Relaxed structures: Sr3Zn2Al7

One point defect at a time was put into Sr3Zn2Al7: Al vacancy (7-fold site); Sr vacancy (16-fold site). The perfect cell has 36 atoms. Its lattice was held, and the atoms relaxed.

Sr3Zn2Al7 (C2/m), relaxed in r2SCAN:
{"group": "C2/m", "cell": {"a": 10.014, "b": 5.781, "c": 9.495, "beta": 110.58}, "sites": [["Al", "2d", 0, 0.5, 0.5], ["Al", "4i", 0.0816, 0.5, 0.2357], ["Al", "8j", 0.173, 0.2458, 0.7644], ["Sr", "2a", 0, 0, 0], ["Sr", "4i", 0.1421, 0, 0.426], ["Zn", "4i", 0.1645, 0.5, 0.9938]]}

Sr3Zn2Al7 (C2/m), relaxed in PBEsol:
{"group": "C2/m", "cell": {"a": 9.942, "b": 5.74, "c": 9.433, "beta": 110.57}, "sites": [["Al", "2d", 0, 0.5, 0.5], ["Al", "4i", 0.0819, 0.5, 0.2366], ["Al", "8j", 0.1727, 0.2456, 0.7635], ["Sr", "2a", 0, 0, 0], ["Sr", "4i", 0.1421, 0, 0.426], ["Zn", "4i", 0.1645, 0.5, 0.994]]}

A neutral Al vacancy (7-fold site) in Sr3Zn2Al7 (C2/m), 36-atom cell, relaxed in r2SCAN:
35
Lattice="0 -3.3379 8.8887 -8.6722 5.0069 0 -8.6722 -5.0069 0" pbc="T T T"
Sr -11.585 0.019 0.024
Sr -5.776 0.009 0.022
Sr -8.681 4.992 0.021
Zn -14.463 -1.672 0.059
Zn -2.898 -1.662 0.072
Al -12.985 -2.522 2.11
Al -10.126 -2.502 2.073
Al -7.205 -2.518 2.059
Al -4.37 -2.524 2.093
Al -14.454 0.036 2.074
Al -8.687 0.016 2.089
Al -2.886 0.025 2.108
Al -10.087 2.486 2.12
Al -7.255 2.491 2.107
Sr -8.672 -5 3.791
Sr -11.564 0.003 3.79
Sr -5.793 -0.005 3.788
Al -14.381 -1.705 4.385
Al -8.659 -1.653 4.447
Al -2.895 -1.692 4.445
Sr -11.518 -3.361 5.077
Sr -5.79 -3.359 5.117
Sr -8.651 1.684 5.128
Al -10.166 -5.79 6.837
Al -14.4 -3.365 6.787
Al -2.89 -3.372 6.796
Al -8.744 -3.32 6.834
Al -12.965 -0.866 6.787
Al -10.161 -0.847 6.813
Al -7.196 -0.814 6.792
Al -4.343 -0.788 6.794
Zn -5.871 -6.621 8.758
Zn -8.598 -5.053 8.861
Zn -8.657 -1.659 8.857
Zn -2.903 -1.679 8.855

A neutral Al vacancy (7-fold site) in Sr3Zn2Al7 (C2/m), 36-atom cell, relaxed in PBEsol:
35
Lattice="0 -3.3142 8.8315 -8.6105 4.9712 0 -8.6105 -4.9712 0" pbc="T T T"
Sr -11.503 0.019 0.021
Sr -5.727 0.022 0.027
Sr -8.626 4.944 0.024
Zn -14.36 -1.657 0.055
Zn -2.882 -1.652 0.067
Al -12.89 -2.501 2.103
Al -10.052 -2.482 2.06
Al -7.153 -2.499 2.07
Al -4.343 -2.506 2.081
Al -14.351 0.039 2.065
Al -8.624 0.011 2.075
Al -2.867 0.028 2.101
Al -10.017 2.466 2.11
Al -7.203 2.473 2.103
Sr -8.613 -4.966 3.764
Sr -11.483 0.002 3.765
Sr -5.751 -0.002 3.766
Al -14.291 -1.685 4.379
Al -2.875 -1.678 4.417
Al -8.6 -1.644 4.422
Sr -11.436 -3.336 5.049
Sr -5.747 -3.332 5.084
Sr -8.592 1.668 5.094
Al -14.306 -3.331 6.74
Al -2.869 -3.349 6.745
Al -12.884 -0.856 6.739
Al -7.144 -0.81 6.743
Al -4.311 -0.783 6.745
Al -10.068 -5.753 6.783
Al -8.667 -3.316 6.783
Al -10.089 -0.843 6.762
Zn -5.873 -6.548 8.69
Zn -8.498 -5.04 8.79
Zn -8.595 -1.654 8.799
Zn -2.875 -1.664 8.795

A neutral Sr vacancy (16-fold site) in Sr3Zn2Al7 (C2/m), 36-atom cell, relaxed in r2SCAN:
35
Lattice="0 -3.3379 8.8887 -8.6722 5.0069 0 -8.6722 -5.0069 0" pbc="T T T"
Sr -8.672 -4.993 0.111
Zn -14.468 -1.668 0.054
Zn -8.672 -1.681 0.082
Zn -2.876 -1.668 0.054
Al -12.967 -2.53 2.095
Al -10.121 -2.53 2.109
Al -7.223 -2.53 2.109
Al -4.378 -2.53 2.095
Al -14.473 0.008 2.111
Al -2.872 0.008 2.111
Al -8.672 0.061 2.092
Al -10.098 2.528 2.12
Al -7.247 2.528 2.12
Sr -11.56 -0.002 3.777
Sr -5.784 -0.002 3.777
Al -14.423 -1.687 4.427
Al -2.921 -1.687 4.427
Al -8.672 -1.638 4.442
Sr -11.421 -3.423 5.046
Sr -5.924 -3.423 5.046
Sr -8.672 1.827 5.071
Al -10.097 -5.829 6.826
Al -7.247 -5.829 6.826
Al -14.435 -3.367 6.77
Al -8.672 -3.356 6.834
Al -2.909 -3.367 6.77
Al -12.98 -0.836 6.773
Al -10.133 -0.809 6.771
Al -7.211 -0.809 6.771
Al -4.364 -0.836 6.773
Zn -14.444 -1.692 8.843
Zn -2.9 -1.692 8.843
Zn -8.672 -1.61 8.848
Sr -11.557 -3.343 8.864
Sr -5.787 -3.343 8.864

A neutral Sr vacancy (16-fold site) in Sr3Zn2Al7 (C2/m), 36-atom cell, relaxed in PBEsol:
35
Lattice="0 -3.3142 8.8315 -8.6105 4.9712 0 -8.6105 -4.9712 0" pbc="T T T"
Sr -8.61 -4.956 0.108
Zn -14.367 -1.656 0.053
Zn -8.61 -1.671 0.077
Zn -2.854 -1.656 0.053
Al -12.875 -2.512 2.089
Al -10.052 -2.513 2.103
Al -7.169 -2.513 2.103
Al -4.346 -2.512 2.089
Al -14.369 0.011 2.105
Al -2.852 0.011 2.105
Al -8.61 0.059 2.084
Al -10.022 2.509 2.115
Al -7.199 2.509 2.115
Sr -11.478 -0.002 3.752
Sr -5.743 -0.002 3.752
Al -14.32 -1.675 4.404
Al -2.901 -1.675 4.404
Al -8.61 -1.626 4.414
Sr -11.342 -3.397 5.016
Sr -5.879 -3.397 5.016
Sr -8.61 1.81 5.041
Al -14.33 -3.346 6.72
Al -2.89 -3.346 6.72
Al -12.884 -0.83 6.724
Al -10.063 -0.801 6.72
Al -7.158 -0.801 6.72
Al -4.337 -0.83 6.724
Al -10.026 -5.788 6.771
Al -7.195 -5.788 6.771
Al -8.61 -3.332 6.781
Sr -11.474 -3.319 8.806
Sr -5.747 -3.319 8.806
Zn -14.341 -1.681 8.786
Zn -2.88 -1.681 8.786
Zn -8.61 -1.598 8.791
